Computed properties of Hf3Sb4 (I4/mmm)

Hf3Sb4 was derived from Zr3Sb4 (I4/mmm) by replacing Zr by Hf.

How was it computed?
Structure relaxed by r2SCAN in the program VASP. Also run on that structure: the hybrid HSE06 (VASP). Relaxed separately: PBEsol (VASP).

Computing times, on virtual CPUs of a shared Intel Xeon server
Method | k-points | One run
r2SCAN (VASP) | 10×10×10 | 3.8 min on 2 CPUs
PBEsol (VASP) | 10×10×10 | 3 min on 1 CPU
LAK (VASP) | 10×10×10 | 7 min on 1 CPU
HSE06 (VASP) | 8×8×8 | 27 min on 16 CPUs
One run is the wall time to compute the 7-atom cell from scratch, at fixed geometry with those k-points, plus any analysis of its bands, orbitals and charges, which differs between methods. HSE06 (VASP) takes its exact exchange from every second k-point along each axis.

HSE06 tends to make a metal's bands too wide and its moments too large, so a GGA is often nearer to measurement. The density of states is a broadened average over interpolated bands, and can be 20% or more from the value at the Fermi level itself.

Where are the atoms?
The crystal is tetragonal (I4/mmm). Its primitive cell in JSON:
{"lattice_angstrom": [[0.0, -3.7999, 0.0], [-3.7999, 0.0, 0.0], [1.9, -1.9, -11.1921]], "species": ["Hf", "Hf", "Hf", "Sb", "Sb", "Sb", "Sb"], "fractional": [[0.0, 0.0, 0.0], [0.2926, 0.7074, 0.4148], [0.7074, 0.2926, 0.5852], [0.1594, 0.8406, 0.6812], [0.8406, 0.1594, 0.3188], [0.4328, 0.5672, 0.1344], [0.5672, 0.4328, 0.8656]]}

What is known of its stability?
At 0 K, the machine-learned potential PET-OMAD-S finds no imaginary vibration in a supercell of 28 atoms.

What does the calculation predict?
Property | Method and value
Formation energy (eV/atom) | r2SCAN gives −0.438, PBEsol gives −0.471
Volume per atom (Å³) | r2SCAN gives 23.09, PBEsol gives 22.16
Density of states at E_F (states/eV per atom) | r2SCAN gives 0.46, HSE06 gives 0.39, PBEsol gives 0.52

It has no band gap in r2SCAN, and the states at the Fermi level are mainly Hf d and Sb p. It has none in HSE06 either.